Relaxed structures: Hf2SnS6

In Hf2SnS6, every Hf atom was replaced by Ti, Zr, Nb or Mo. Each began in the structure of Hf2SnS6, and the atoms and the lattice relaxed within its symmetry.

Hf2SnS6 (P-3m1), relaxed in r2SCAN+rVV10:
{"group": "P-3m1", "cell": {"a": 3.64, "c": 17.729}, "sites": [["Hf", "2c", 0, 0, 0.3344], ["S", "2d", "1/3", "2/3", 0.083], ["S", "2d", "1/3", "2/3", 0.4152], ["S", "2d", "1/3", "2/3", 0.7465], ["Sn", "1a", 0, 0, 0]]}

Ti2SnS6 (P-3m1), relaxed in rVV10:
{"group": "P-3m1", "cell": {"a": 3.551, "c": 17.327}, "sites": [["S", "2d", "1/3", "2/3", 0.0895], ["S", "2d", "1/3", "2/3", 0.4173], ["S", "2d", "1/3", "2/3", 0.7417], ["Sn", "1a", 0, 0, 0], ["Ti", "2c", 0, 0, 0.3378]]}

Nb2SnS6 (P-3m1), relaxed in r2SCAN+rVV10:
{"group": "P-3m1", "cell": {"a": 3.479, "c": 17.757}, "sites": [["Nb", "2c", 0, 0, 0.3354], ["S", "2d", "1/3", "2/3", 0.0861], ["S", "2d", "1/3", "2/3", 0.419], ["S", "2d", "1/3", "2/3", 0.748], ["Sn", "1a", 0, 0, 0]]}

Nb2SnS6 (P-3m1), relaxed in rVV10:
{"group": "P-3m1", "cell": {"a": 3.528, "c": 17.645}, "sites": [["Nb", "2c", 0, 0, 0.3354], ["S", "2d", "1/3", "2/3", 0.0885], ["S", "2d", "1/3", "2/3", 0.4203], ["S", "2d", "1/3", "2/3", 0.7493], ["Sn", "1a", 0, 0, 0]]}

Mo2SnS6 (P-3m1), unstable to distortion according to a learned potential, relaxed in rVV10:
{"group": "P-3m1", "cell": {"a": 3.455, "c": 17.477}, "sites": [["Mo", "2c", 0, 0, 0.3378], ["S", "2d", "1/3", "2/3", 0.0907], ["S", "2d", "1/3", "2/3", 0.4223], ["S", "2d", "1/3", "2/3", 0.7464], ["Sn", "1a", 0, 0, 0]]}

Mo2SnS6 (P-3m1), held on the lattice of Hf2SnS6, spin-polarized, relaxed in r2SCAN+rVV10:
{"group": "P-3m1", "cell": {"a": 3.64, "c": 17.725}, "sites": [["Mo", "2c", 0, 0, 0.3417], ["S", "2d", "1/3", "2/3", 0.0834], ["S", "2d", "1/3", "2/3", 0.4166], ["S", "2d", "1/3", "2/3", 0.7324], ["Sn", "1a", 0, 0, 0]]}

Mo2SnS6 (P-3m1), held on the lattice of Hf2SnS6, spin-polarized, relaxed in rVV10:
{"group": "P-3m1", "cell": {"a": 3.69, "c": 17.59}, "sites": [["Mo", "2c", 0, 0, 0.3396], ["S", "2d", "1/3", "2/3", 0.0862], ["S", "2d", "1/3", "2/3", 0.4159], ["S", "2d", "1/3", "2/3", 0.7357], ["Sn", "1a", 0, 0, 0]]}
